Relaxed structures: BaZrS3

Biaxial strain was applied to BaZrS3 in the (010) plane. Positive strain is tensile. Indices refer to the conventional cell of the ordered crystal (Pnma). The atoms and the rest of the lattice relaxed, so that the only stress is the imposed one.

BaZrS3 (Pnma), -3% biaxial strain in the (010) plane, relaxed in PBEsol (VASP):
{"group": "Pnma", "cell": {"a": 6.87, "b": 10.205, "c": 6.741}, "sites": [["Ba", "4c", 0.049, 0.25, 0.012], ["S", "4c", 0.0031, 0.25, 0.5443], ["S", "8d", 0.1921, 0.5228, 0.8092], ["Zr", "4b", 0, 0, 0.5]]}

BaZrS3 (Pnma), -1.5% biaxial strain in the (010) plane, relaxed in PBEsol (VASP):
{"group": "Pnma", "cell": {"a": 6.976, "b": 10.048, "c": 6.846}, "sites": [["Ba", "4c", 0.0524, 0.25, 0.0123], ["S", "4c", 0.0009, 0.75, 0.4432], ["S", "8d", 0.2024, 0.5297, 0.7983], ["Zr", "4b", 0, 0, 0.5]]}

BaZrS3 (Pnma), +1.5% biaxial strain in the (010) plane, relaxed in PBEsol (VASP):
{"group": "Pnma", "cell": {"a": 7.188, "b": 9.842, "c": 7.054}, "sites": [["Ba", "4c", 0.0504, 0.25, 0.0111], ["S", "4c", 0.008, 0.75, 0.4323], ["S", "8d", 0.2152, 0.5354, 0.7846], ["Zr", "4b", 0, 0, 0.5]]}

BaZrS3 (Pnma), +3% biaxial strain in the (010) plane, relaxed in PBEsol (VASP):
{"group": "Pnma", "cell": {"a": 7.295, "b": 9.764, "c": 7.158}, "sites": [["Ba", "4c", 0.05, 0.25, 0.0107], ["S", "4c", 0.0106, 0.75, 0.4292], ["S", "8d", 0.2186, 0.5367, 0.7807], ["Zr", "4b", 0, 0, 0.5]]}

BaZrS3 (Pnma), +3% biaxial strain in the (010) plane, other dimensions held, relaxed in PBEsol (VASP):
{"group": "Pnma", "cell": {"a": 7.295, "b": 9.933, "c": 7.158}, "sites": [["Ba", "4c", 0.0502, 0.25, 0.0112], ["S", "4c", 0.0097, 0.75, 0.4342], ["S", "8d", 0.2174, 0.5347, 0.782], ["Zr", "4b", 0, 0, 0.5]]}
